Ge6S2Se3Te (P2/m)

Ge6S2Se3Te was derived from Pb6S2Se3Te (P2/m; itself made from Pb2SSe by substitution) by replacing Pb by Ge.

Method
We optimised the atoms and lattice with plane-wave r2SCAN in our DFT code, keeping the symmetry. We then ran the hybrid HSE06 (VASP) on the result. For comparison we relaxed it with PBEsol (our DFT code).

Computing times, on virtual CPUs of a shared AMD EPYC server
Method | k-points | One run
r2SCAN (our DFT code) | 4×7×3 | 75 s on 1 CPU
r2SCAN (VASP) | 4×7×3 | not given
PBEsol (our DFT code) | 4×7×3 | 39 s on 1 CPU
mBEEF (VASP) | 4×7×3 | not given
r2SCAN+rVV10 (our DFT code) | 4×7×3 | 57 s on 1 CPU
HSE06 (VASP) | 2×4×2 | not given
One run is the wall time to compute the 12-atom cell from scratch, at fixed geometry with those k-points, plus any analysis of its bands, orbitals and charges, which differs between methods.

A machine-learned potential finds that this structure, once disturbed, distorts and gains at least 30 meV per atom. Spin-orbit coupling is left out of the properties listed below, though the crystal holds Te. The formation energy's elemental references include the S8 molecule.

Properties
Property | r2SCAN | HSE06 | PBEsol
Band gap (eV) | 0.00 | 0.16 | 0.00
Formation energy (eV/atom) | −0.102 | n/a | −0.215
Volume per atom (Å³) | 22.02 | n/a | 21.31
Bulk modulus (GPa) | n/a | n/a | 65
Shear modulus (GPa) | n/a | n/a | 46

It has no band gap in r2SCAN.

Stability
The polar vibrations of monochalcogenides of Ge, Sn or Pb are sensitive to the pseudopotential, the basis and, with a narrow gap or none, the k-mesh. Under one functional, two programs can differ on them by tens of cm⁻¹, and even on whether the cell is stable, so a difference between methods needn't come from the functional. At 0 K, PBEsol finds it unstable, with imaginary vibration at the zone centre (down to 100i cm⁻¹).

Structure
data_Ge6S2Se3Te
_symmetry_space_group_name_H-M 'P2/m'
_symmetry_Int_Tables_number 10
_cell_length_a 6.853
_cell_length_b 3.97
_cell_length_c 9.712
_cell_angle_alpha 90
_cell_angle_beta 90.07
_cell_angle_gamma 90
loop_
_atom_site_label
_atom_site_fract_x
_atom_site_fract_y
_atom_site_fract_z
S1 0.6674 0 0.155
Se1 0.1668 0.5 0.1661
Se2 0.5 0.5 0.5
Te1 0 0 0.5
Ge1 0.346 0 0.3268
Ge2 0.5 0.5 0
Ge3 0 0 0
Ge4 0.1788 0.5 0.6829